Relaxed structures: Ga2NAs

Shear strain was applied to Ga2NAs between [100] and [001]. The strain is the decrease of the right angle between them, in hundredths of a radian. Indices refer to the conventional cell of the ordered crystal (P-4m2). Only the atoms relaxed in the strained cells.

Ga2NAs (P-4m2), relaxed in r2SCAN (GPAW):
{"group": "P-4m2", "cell": {"a": 3.619, "c": 5.082}, "sites": [["As", "1a", 0, 0, 0], ["Ga", "2g", 0, 0.5, 0.3009], ["N", "1c", 0.5, 0.5, 0.5]]}

Ga2NAs (P-4m2), relaxed in revPBE (SIESTA):
{"group": "P-4m2", "cell": {"a": 3.698, "c": 5.228}, "sites": [["As", "1a", 0, 0, 0], ["Ga", "2g", 0, 0.5, 0.3015], ["N", "1c", 0.5, 0.5, 0.5]]}

Ga2NAs (P-4m2), +1.12% shear strain between [100] and [001], relaxed in PBEsol (VASP):
{"group": "Pm", "cell": {"a": 3.595, "b": 3.595, "c": 5.077, "beta": 90.64}, "sites": [["As", "1a", 0.9967, 0, 0], ["Ga", "1a", 0.4995, 0, 0.3036], ["Ga", "1b", 0.0031, 0.5, 0.6964], ["N", "1b", 0.5007, 0.5, 0.5]]}

Ga2NAs (P-4m2), +1.12% shear strain between [100] and [001], relaxed in LDA (GPAW):
{"group": "Pm", "cell": {"a": 3.584, "b": 3.584, "c": 5.062, "beta": 90.64}, "sites": [["As", "1a", 0.9964, 0, 0], ["Ga", "1a", 0.4993, 0, 0.3029], ["Ga", "1b", 0.0035, 0.5, 0.6972], ["N", "1b", 0.5008, 0.5, 0.5]]}

Ga2NAs (P-4m2), +2.25% shear strain between [100] and [001], relaxed in PBEsol (VASP):
{"group": "Pm", "cell": {"a": 3.595, "b": 3.595, "c": 5.077, "beta": 91.29}, "sites": [["As", "1a", 0.9932, 0, 0.9999], ["Ga", "1a", 0.499, 0, 0.3036], ["Ga", "1b", 0.0064, 0.5, 0.6965], ["N", "1b", 0.5014, 0.5, 0.5]]}

Ga2NAs (P-4m2), +2.25% shear strain between [100] and [001], relaxed in LDA (GPAW):
{"group": "Pm", "cell": {"a": 3.584, "b": 3.584, "c": 5.062, "beta": 91.29}, "sites": [["As", "1a", 0.9928, 0, 0.9998], ["Ga", "1a", 0.4987, 0, 0.3029], ["Ga", "1b", 0.0069, 0.5, 0.6973], ["N", "1b", 0.5016, 0.5, 0.5]]}

Ga2NAs (P-4m2), +2.25% shear strain between [100] and [001], relaxed in r2SCAN (GPAW):
{"group": "Pm", "cell": {"a": 3.619, "b": 3.619, "c": 5.083, "beta": 91.29}, "sites": [["As", "1a", 0.9938, 0, 0.9999], ["Ga", "1a", 0.4992, 0, 0.301], ["Ga", "1b", 0.0059, 0.5, 0.6992], ["N", "1b", 0.5011, 0.5, 0.5]]}

Ga2NAs (P-4m2), +3.38% shear strain between [100] and [001], relaxed in PBEsol (VASP):
{"group": "Pm", "cell": {"a": 3.596, "b": 3.595, "c": 5.077, "beta": 91.94}, "sites": [["As", "1a", 0.9897, 0, 0.9996], ["Ga", "1a", 0.4983, 0, 0.3037], ["Ga", "1b", 0.0098, 0.5, 0.6967], ["N", "1b", 0.5022, 0.5, 0.5]]}

Ga2NAs (P-4m2), +3.38% shear strain between [100] and [001], relaxed in LDA (GPAW):
{"group": "Pm", "cell": {"a": 3.585, "b": 3.584, "c": 5.063, "beta": 91.94}, "sites": [["As", "1a", 0.9892, 0, 0.9996], ["Ga", "1a", 0.498, 0, 0.303], ["Ga", "1b", 0.0103, 0.5, 0.6974], ["N", "1b", 0.5024, 0.5, 0.5]]}

Ga2NAs (P-4m2), +3.38% shear strain between [100] and [001], relaxed in revPBE (SIESTA):
{"group": "Pm", "cell": {"a": 3.7, "b": 3.699, "c": 5.223, "beta": 91.94}, "sites": [["As", "1a", 0.9894, 0, 0.9996], ["Ga", "1a", 0.4973, 0, 0.3017], ["Ga", "1b", 0.0096, 0.5, 0.6988], ["N", "1b", 0.5038, 0.5, 0.4999]]}
